Relaxed structures: Zr3PdCu2Al3

In Zr3PdCu2Al3, one Cu atom in 12 was replaced by Zn, Ag or Au. All runs used one cell of 54 atoms, in which the atoms and the lattice relaxed.

Zr3PdCu2Al3 (P-62m), relaxed in PBEsol:
{"group": "P-62m", "cell": {"a": 6.551, "c": 4.014}, "sites": [["Al", "3g", 0, 0.2506, 0.5], ["Cu", "2d", "1/3", "2/3", 0.5], ["Pd", "1a", 0, 0, 0], ["Zr", "3f", 0, 0.5775, 0]]}

Zr3PdCu2Al3 (started in P-62m), relaxed in HSE06:
{"group": "P31m", "cell": {"a": 6.582, "c": 4.064}, "sites": [["Al", "3c", 0, 0.2495, 0.5], ["Cu", "2b", "1/3", "2/3", 0.4999], ["Pd", "1a", 0, 0, 0.0001], ["Zr", "3c", 0, 0.579, 0.0001]]}

Zn substituting for Cu in Zr3PdCu2Al3 (P-62m), 1 in 12, relaxed in r2SCAN:
{"group": "R3", "cell": {"a": 11.407, "c": 24.353}, "sites": [["Al", "9b", 0.0789, 0.4977, 0.9166], ["Al", "9b", 0.0826, 0.4996, 0.5834], ["Al", "9b", 0.083, 0.2502, 0.4167], ["Al", "9b", 0.0831, 0.2502, 0.0832], ["Al", "9b", 0.0831, 0.25, 0.7501], ["Al", "9b", 0.0831, 0.5006, 0.25], ["Cu", "3a", 0, 0, 0.0834], ["Cu", "3a", 0, 0, 0.4165], ["Cu", "3a", 0, 0, 0.5832], ["Cu", "3a", 0, 0, 0.7501], ["Cu", "3a", 0, 0, 0.9169], ["Cu", "9b", 0.0004, 0.6667, 0.4167], ["Cu", "9b", 0.0005, 0.667, 0.9167], ["Pd", "9b", 0.0002, 0.3335, 0.1667], ["Pd", "9b", 0.0003, 0.3335, 0.3333], ["Zn", "3a", 0, 0, 0.25], ["Zr", "9b", 0.1909, 0.7185, 0.0007], ["Zr", "9b", 0.1911, 0.7188, 0.8325], ["Zr", "9b", 0.1921, 0.1403, 0.6669], ["Zr", "9b", 0.1923, 0.1406, 0.4997], ["Zr", "9b", 0.1924, 0.1403, 0.8334], ["Zr", "9b", 0.1927, 0.1405, 0.0001]]}

Zn substituting for Cu in Zr3PdCu2Al3 (P-62m), 1 in 12, relaxed in PBEsol:
{"group": "R3", "cell": {"a": 11.348, "c": 24.138}, "sites": [["Al", "9b", 0.0792, 0.4984, 0.9166], ["Al", "9b", 0.0829, 0.5002, 0.5834], ["Al", "9b", 0.0833, 0.2499, 0.4167], ["Al", "9b", 0.0833, 0.2497, 0.7501], ["Al", "9b", 0.0834, 0.2499, 0.0832], ["Al", "9b", 0.0834, 0.5012, 0.25], ["Cu", "3a", 0, 0, 0.0834], ["Cu", "3a", 0, 0, 0.4165], ["Cu", "3a", 0, 0, 0.5832], ["Cu", "3a", 0, 0, 0.7501], ["Cu", "3a", 0, 0, 0.9169], ["Cu", "9b", 0.0005, 0.6668, 0.4167], ["Cu", "9b", 0.0005, 0.6671, 0.9167], ["Pd", "9b", 0.0002, 0.3335, 0.1667], ["Pd", "9b", 0.0003, 0.3335, 0.3333], ["Zn", "3a", 0, 0, 0.25], ["Zr", "9b", 0.1908, 0.7182, 0.0007], ["Zr", "9b", 0.191, 0.7186, 0.8325], ["Zr", "9b", 0.192, 0.1405, 0.6669], ["Zr", "9b", 0.1921, 0.1408, 0.4997], ["Zr", "9b", 0.1922, 0.1405, 0.8334], ["Zr", "9b", 0.1925, 0.1406, 0.0001]]}

Zn substituting for Cu in Zr3PdCu2Al3 (P-62m), 1 in 12, relaxed in HSE06:
{"group": "R3", "cell": {"a": 11.402, "c": 24.436}, "sites": [["Al", "9b", 0.0782, 0.4973, 0.25], ["Al", "9b", 0.0826, 0.4995, 0.9167], ["Al", "9b", 0.083, 0.2503, 0.75], ["Al", "9b", 0.083, 0.2501, 0.0835], ["Al", "9b", 0.083, 0.4994, 0.0832], ["Al", "9b", 0.0831, 0.5006, 0.5833], ["Cu", "3a", 0, 0, 0.0835], ["Cu", "3a", 0, 0, 0.2501], ["Cu", "3a", 0, 0, 0.4165], ["Cu", "3a", 0, 0, 0.75], ["Cu", "3a", 0, 0, 0.9166], ["Cu", "9b", 0.0004, 0.6667, 0.75], ["Cu", "9b", 0.0004, 0.6671, 0.25], ["Pd", "9b", 0.0003, 0.3335, 0.5001], ["Pd", "9b", 0.0003, 0.3335, 0.6666], ["Zn", "3a", 0, 0, 0.5833], ["Zr", "9b", 0.1913, 0.719, 0.3339], ["Zr", "9b", 0.1915, 0.7193, 0.166], ["Zr", "9b", 0.1924, 0.1401, 0.0002], ["Zr", "9b", 0.1926, 0.1403, 0.833], ["Zr", "9b", 0.1927, 0.14, 0.1667], ["Zr", "9b", 0.193, 0.1401, 0.3335]]}

Ag substituting for Cu in Zr3PdCu2Al3 (P-62m), 1 in 12, relaxed in r2SCAN:
{"group": "R3", "cell": {"a": 11.433, "c": 24.355}, "sites": [["Ag", "3a", 0, 0, 0.5834], ["Al", "9b", 0.0751, 0.4965, 0.2499], ["Al", "9b", 0.0825, 0.2497, 0.4167], ["Al", "9b", 0.0825, 0.2491, 0.0832], ["Al", "9b", 0.0828, 0.2503, 0.7501], ["Al", "9b", 0.0832, 0.2499, 0.2501], ["Al", "9b", 0.0833, 0.5004, 0.5833], ["Cu", "3a", 0, 0, 0.0833], ["Cu", "3a", 0, 0, 0.2502], ["Cu", "3a", 0, 0, 0.4172], ["Cu", "3a", 0, 0, 0.7495], ["Cu", "3a", 0, 0, 0.9164], ["Cu", "9b", 0, 0.6674, 0.0833], ["Cu", "9b", 0.0011, 0.667, 0.9167], ["Pd", "9b", 0.0004, 0.3337, 0.0001], ["Pd", "9b", 0.0008, 0.3338, 0.8332], ["Zr", "9b", 0.189, 0.7195, 0.3352], ["Zr", "9b", 0.1893, 0.72, 0.1648], ["Zr", "9b", 0.192, 0.14, 0.9999], ["Zr", "9b", 0.1921, 0.1403, 0.8332], ["Zr", "9b", 0.1922, 0.1401, 0.1668], ["Zr", "9b", 0.1924, 0.1401, 0.3333]]}

Ag substituting for Cu in Zr3PdCu2Al3 (P-62m), 1 in 12, relaxed in PBEsol:
{"group": "R3", "cell": {"a": 11.372, "c": 24.146}, "sites": [["Ag", "3a", 0, 0, 0.2501], ["Al", "9b", 0.0756, 0.4972, 0.9166], ["Al", "9b", 0.0828, 0.2494, 0.0835], ["Al", "9b", 0.0828, 0.2488, 0.7499], ["Al", "9b", 0.0831, 0.25, 0.4167], ["Al", "9b", 0.0834, 0.2496, 0.9167], ["Al", "9b", 0.0835, 0.501, 0.25], ["Cu", "3a", 0, 0, 0.084], ["Cu", "3a", 0, 0, 0.4161], ["Cu", "3a", 0, 0, 0.5831], ["Cu", "3a", 0, 0, 0.75], ["Cu", "3a", 0, 0, 0.9168], ["Cu", "9b", 0.0007, 0.6667, 0.4167], ["Cu", "9b", 0.0012, 0.6671, 0.5833], ["Pd", "9b", 0.0005, 0.3337, 0.6668], ["Pd", "9b", 0.0008, 0.3337, 0.4999], ["Zr", "9b", 0.1887, 0.7192, 0.0018], ["Zr", "9b", 0.189, 0.7196, 0.8316], ["Zr", "9b", 0.1918, 0.1402, 0.6666], ["Zr", "9b", 0.1919, 0.1405, 0.4999], ["Zr", "9b", 0.192, 0.1402, 0.8335], ["Zr", "9b", 0.1922, 0.1402, 0.9999]]}

Ag substituting for Cu in Zr3PdCu2Al3 (P-62m), 1 in 12, relaxed in HSE06:
{"group": "R3", "cell": {"a": 11.422, "c": 24.457}, "sites": [["Ag", "3a", 0, 0, 0.2501], ["Al", "9b", 0.0754, 0.4964, 0.9166], ["Al", "9b", 0.0825, 0.2497, 0.0834], ["Al", "9b", 0.0825, 0.2492, 0.7499], ["Al", "9b", 0.0829, 0.2503, 0.4167], ["Al", "9b", 0.083, 0.2499, 0.9167], ["Al", "9b", 0.0831, 0.5003, 0.25], ["Cu", "3a", 0, 0, 0.0837], ["Cu", "3a", 0, 0, 0.4164], ["Cu", "3a", 0, 0, 0.5832], ["Cu", "3a", 0, 0, 0.75], ["Cu", "3a", 0, 0, 0.9169], ["Cu", "9b", 0, 0.6674, 0.75], ["Cu", "9b", 0.0011, 0.6669, 0.5833], ["Pd", "9b", 0.0004, 0.3336, 0.6668], ["Pd", "9b", 0.0008, 0.3337, 0.4999], ["Zr", "9b", 0.1897, 0.7202, 0.0018], ["Zr", "9b", 0.19, 0.7207, 0.8315], ["Zr", "9b", 0.1925, 0.1398, 0.6666], ["Zr", "9b", 0.1926, 0.1399, 0.8334], ["Zr", "9b", 0.1926, 0.14, 0.4999], ["Zr", "9b", 0.1929, 0.1398, 0.9999]]}

Au substituting for Cu in Zr3PdCu2Al3 (P-62m), 1 in 12, relaxed in r2SCAN:
{"group": "R3", "cell": {"a": 11.435, "c": 24.339}, "sites": [["Al", "9b", 0.0755, 0.4971, 0.25], ["Al", "9b", 0.0824, 0.2492, 0.0832], ["Al", "9b", 0.0825, 0.2495, 0.4168], ["Al", "9b", 0.0827, 0.2491, 0.25], ["Al", "9b", 0.0829, 0.2502, 0.7501], ["Al", "9b", 0.0833, 0.5001, 0.5833], ["Au", "3a", 0, 0, 0.5834], ["Cu", "3a", 0, 0, 0.0833], ["Cu", "3a", 0, 0, 0.25], ["Cu", "3a", 0, 0, 0.4165], ["Cu", "3a", 0, 0, 0.7503], ["Cu", "3a", 0, 0, 0.9167], ["Cu", "9b", 0.0001, 0.6673, 0.0833], ["Cu", "9b", 0.0019, 0.6677, 0.9167], ["Pd", "9b", 0, 0.333, 0.1666], ["Pd", "9b", 0.0001, 0.3338, 0], ["Zr", "9b", 0.1897, 0.7194, 0.3349], ["Zr", "9b", 0.19, 0.7198, 0.1652], ["Zr", "9b", 0.1923, 0.1401, 0.1668], ["Zr", "9b", 0.1924, 0.1405, 0.9999], ["Zr", "9b", 0.1926, 0.7185, 0.4999], ["Zr", "9b", 0.1926, 0.1401, 0.3333]]}

Au substituting for Cu in Zr3PdCu2Al3 (P-62m), 1 in 12, relaxed in PBEsol:
{"group": "R3", "cell": {"a": 11.376, "c": 24.132}, "sites": [["Al", "9b", 0.0756, 0.4976, 0.9166], ["Al", "9b", 0.0828, 0.2488, 0.7499], ["Al", "9b", 0.0829, 0.2493, 0.0835], ["Al", "9b", 0.083, 0.2489, 0.9167], ["Al", "9b", 0.0832, 0.2499, 0.4167], ["Al", "9b", 0.0836, 0.5008, 0.25], ["Au", "3a", 0, 0, 0.2501], ["Cu", "3a", 0, 0, 0.0833], ["Cu", "3a", 0, 0, 0.4167], ["Cu", "3a", 0, 0, 0.5833], ["Cu", "3a", 0, 0, 0.75], ["Cu", "3a", 0, 0, 0.9167], ["Cu", "9b", 0.0001, 0.6673, 0.75], ["Cu", "9b", 0.0019, 0.6676, 0.5833], ["Pd", "9b", 0.0002, 0.3331, 0], ["Pd", "9b", 0.0005, 0.3337, 0.5], ["Zr", "9b", 0.1894, 0.7192, 0.0016], ["Zr", "9b", 0.1897, 0.7195, 0.8318], ["Zr", "9b", 0.1921, 0.1402, 0.8334], ["Zr", "9b", 0.1921, 0.1406, 0.6666], ["Zr", "9b", 0.1923, 0.1409, 0.4999], ["Zr", "9b", 0.1924, 0.1402, 0.9999]]}

Au substituting for Cu in Zr3PdCu2Al3 (P-62m), 1 in 12, relaxed in HSE06:
{"group": "R3", "cell": {"a": 11.431, "c": 24.408}, "sites": [["Al", "9b", 0.0759, 0.4972, 0.25], ["Al", "9b", 0.0824, 0.2493, 0.0832], ["Al", "9b", 0.0825, 0.2495, 0.4168], ["Al", "9b", 0.0826, 0.249, 0.25], ["Al", "9b", 0.0828, 0.2502, 0.75], ["Al", "9b", 0.0832, 0.4999, 0.5833], ["Au", "3a", 0, 0, 0.5834], ["Cu", "3a", 0, 0, 0.0833], ["Cu", "3a", 0, 0, 0.2499], ["Cu", "3a", 0, 0, 0.4163], ["Cu", "3a", 0, 0, 0.7504], ["Cu", "3a", 0, 0, 0.9167], ["Cu", "9b", 0.0001, 0.6672, 0.0834], ["Cu", "9b", 0.0019, 0.6677, 0.9167], ["Pd", "9b", 0.0001, 0.3338, 0], ["Pd", "9b", 0.0003, 0.3336, 0.8333], ["Zr", "9b", 0.1903, 0.72, 0.3347], ["Zr", "9b", 0.1906, 0.7204, 0.1654], ["Zr", "9b", 0.1927, 0.1398, 0.1667], ["Zr", "9b", 0.1928, 0.7191, 0.4999], ["Zr", "9b", 0.1928, 0.1404, 0.9999], ["Zr", "9b", 0.193, 0.1397, 0.3332]]}
